HfZrIrCo (F-43m)

HfZrIrCo was derived from HfZrRuCo (F-43m) by replacing Ru by Ir.

Method
We optimised the atoms and lattice with plane-wave r2SCAN in our DFT code, keeping the symmetry. We then ran all-electron WC (FLEUR) on the result. For comparison we relaxed it with PBEsol (our DFT code) and the machine-learned potential MACE-MPA-0.

Computing times, on virtual CPUs of a shared Intel Xeon server
Method | k-points | One run
r2SCAN (our DFT code) | 11×11×11 | 3 min on 1 CPU
PBEsol (our DFT code) | 11×11×11 | 86 s on 1 CPU
WC (FLEUR) | 11×11×11 | not given
r2SCAN+rVV10 (our DFT code) | 11×11×11 | 93 s on 1 CPU
MACE-MPA-0 | n/a | under 1 s on 1 CPU
PBEsol+DMFT (w2dynamics) | 16×16×16 | not given
One run is the wall time to compute the 4-atom cell from scratch, at fixed geometry with those k-points, plus any analysis of its bands, orbitals and charges, which differs between methods. DMFT's k-points and times are for primitive cells, which can have fewer atoms, and one run covers its bands and all the iterations of its loop.

r2SCAN tends to overstate a metal's moments. The density of states is a broadened average over interpolated bands, and can be 20% or more from the value at the Fermi level itself. Bulk HfZrIrCo was computed with parallel spins. At its relaxed geometry under PBEsol, the lower of two antiparallel starts ends about 60 meV per magnetic atom lower, so the moment, gap and stability given are not the ground state's. That test may not hold for r2SCAN, which finds much larger moments.

Structure
The crystal is cubic (F-43m). Its primitive cell in POSCAR format:
HfZrIrCo
1.0
0 3.2453 3.2453
3.2453 0 3.2453
3.2453 3.2453 0
Co Zr Ir Hf
1 1 1 1
Direct
0.75 0.75 0.75
0.5 0.5 0.5
0.25 0.25 0.25
0 0 0

Stability
At 0 K, MACE-MPA-0 finds no imaginary vibration in a supercell of 32 atoms.

Properties
Property | r2SCAN | PBEsol | MACE-MPA-0 | WC
Formation energy (eV/atom) | −0.703 | −0.593 | −0.620 | n/a
Spin moment per atom (μB) | 0.44 | 0.26 | n/a | 0.31
Volume per atom (Å³) | 17.09 | 16.45 | 17.16 | n/a
Bulk modulus (GPa) | 177 | 185 | 166 | n/a
Density of states at E_F (states/eV per atom) | 0.48 | 0.98 | n/a | 0.98
Shear modulus (GPa) | 74 | n/a | 41 | n/a
Debye temperature from elasticity (K) | 312 | n/a | 234 | n/a
Highest phonon at Γ (cm⁻¹) | n/a | 199 | 178 | n/a

It has no band gap in r2SCAN. Dynamical mean-field theory (PBEsol+DMFT in w2dynamics; U = 7.3 eV and J = 0.88 eV on Co d) describes the paramagnet at 600 K. Such results depend on U and J. The paramagnet is a metal whose quasiparticles are damped, so its mass enhancement is rough. It has a mass enhancement of 1.9 and unscreened d moments of up to 0.8 μB.